Relaxed structures: MoTe2

In a sheet of MoTe2, a fraction x of the Mo atoms was replaced by W. Every composition used one cell of 12 atoms with 4 of these sites, and the atoms and the in-plane lattice relaxed.

A sheet of Mo3WTe8, relaxed in PBE (GPAW):
12
Lattice="0 -6.9357 0 6.3423 3.4679 0 0 0 17.1448" pbc="T T F"
Te 5.843 -2.599 6.502
Te 5.843 0.865 6.502
Te 2.723 -4.335 7.094
Te 2.729 -0.867 7.097
Mo 5.199 -0.867 8.473
W 5.198 2.601 8.475
Mo 1.144 -6.078 8.672
Mo 1.144 -2.592 8.672
Te 3.62 -2.598 10.049
Te 3.62 0.864 10.049
Te 0.5 -4.335 10.634
Te 0.491 -0.867 10.65

A sheet of MoW3Te8, relaxed in PBE (GPAW):
12
Lattice="0 -6.9685 0 6.3207 3.4843 0 0 0 17.1533" pbc="T T F"
Te 5.813 -2.613 6.503
Te 5.824 0.871 6.483
Te 2.71 -4.359 7.101
Te 2.71 -0.867 7.101
W 5.19 -0.859 8.475
W 5.19 2.601 8.475
Mo 1.131 -6.097 8.681
W 1.132 -2.613 8.679
Te 3.618 -2.613 10.052
Te 3.609 0.871 10.053
Te 0.498 -4.358 10.659
Te 0.498 -0.869 10.659
